TiOsAs (P31m)

This crystal was built from TiOsP (P-62m) by replacing P by As.

Method
Structure relaxed by PBEsol in the program VASP. Relaxed separately: the machine-learned potential MACE-MPA-0.

Computing times, on virtual CPUs of a shared Intel Xeon server
Method | k-points | One run
PBEsol (VASP) | 6×6×9 | 1.9 min on 1 CPU
MACE-MPA-0 | n/a | under 1 s on 1 CPU
One run is the wall time to compute the 9-atom cell from scratch, at fixed geometry with those k-points, plus any analysis of its bands, orbitals and charges, which differs between methods.

The relaxed crystal lies within 0.1 Å of the higher symmetry P-62m. In a test of crystals so near a higher symmetry, about one in twenty had stopped over 1 meV per atom short of its minimum. The density of states is a broadened average over interpolated bands, and can be 20% or more from the value at the Fermi level itself. A review of the runs doubts the density of states from PBEsol (VASP), as the cell's symmetry or starting geometry may have kept it from a lower structure.

Structure
{"space_group": "P31m (No. 157)", "abc_angstrom": [6.393, 6.393, 3.801], "angles": [90, 90, 120], "sites": [["As", "2b", 0.3333, 0.6667, 0.0031], ["As", "1a", 0, 0, 0.4968], ["Ti", "3c", 0, 0.4184, 0.5024], ["Os", "3c", 0, 0.7505, 0.9966]]}

Properties
Property | Method and value
Formation energy (eV/atom) | PBEsol gives −0.516, MACE-MPA-0 gives −0.501
Volume per atom (Å³) | PBEsol gives 14.95, MACE-MPA-0 gives 15.32
Bulk modulus (GPa) | MACE-MPA-0 gives 208
Density of states at E_F (states/eV per atom) | PBEsol gives 0.74

It has no band gap in PBEsol, and the states at the Fermi level are mainly Ti d and Os d. In Quantum ESPRESSO, PBEsol gives a density of states at E_F of 0.64 states/eV per atom.

Stability
At 0 K, MACE-MPA-0 finds it unstable, with imaginary vibration in a supercell of 72 atoms (down to 27i cm⁻¹).